Relaxed structures: TiMoS2Se2

One point defect at a time was put into TiMoS2Se2: Se-on-S antisite (next to 3 Ti); Mo vacancy. The perfect cell has 24 atoms. Its lattice was held, and the atoms relaxed.

A neutral Se-on-S antisite (next to 3 Ti) in TiMoS2Se2 (P3m1), 24-atom cell, relaxed in PBE+D3(BJ) (VASP):
{"group": "P3m1", "cell": {"a": 6.571, "c": 12.185}, "sites": [["Mo", "1a", 0, 0, 0.2553], ["Mo", "3d", 0.5001, 0.0002, 0.2559], ["S", "1c", "2/3", "1/3", 0.3785], ["S", "3d", 0.0008, 0.5004, 0.8752], ["S", "3d", 0.1664, 0.3329, 0.3785], ["Se", "1a", 0, 0, 0.6176], ["Se", "1a", 0, 0, 0.8877], ["Se", "1c", "2/3", "1/3", 0.1169], ["Se", "3d", 0.1671, 0.3343, 0.1172], ["Se", "3d", 0.5007, 0.0014, 0.6151], ["Ti", "1c", "2/3", "1/3", 0.7583], ["Ti", "3d", 0.1683, 0.3367, 0.7533]]}

A neutral Mo vacancy in TiMoS2Se2 (P3m1), 24-atom cell, relaxed in PBE+D3(BJ) (VASP):
23
Lattice="5.6903 3.2853 0 -5.6903 3.2853 0 0 0 12.1849" pbc="T T T"
Se 3.63 2.892 1.318
Se -2.06 3.684 1.318
Se 1.034 4.93 1.516
Se 0.569 1.645 1.61
Mo 1.856 3.162 3.178
Mo -3.834 3.414 3.178
Mo -0.923 4.93 3.233
S -1.806 3.205 4.441
S 3.884 3.37 4.441
S 1.049 4.93 4.645
S 1.073 1.645 4.755
Se -0.953 1.645 7.541
Se -3.799 3.296 7.531
Se 1.892 3.279 7.531
Se -0.964 4.93 7.516
Ti -1.904 3.289 9.239
Ti 3.786 3.287 9.239
Ti 0.95 4.93 9.21
Ti 0.936 1.645 9.257
S -0.972 1.645 10.71
S -3.802 3.286 10.697
S 1.888 3.289 10.697
S -0.926 4.93 10.673
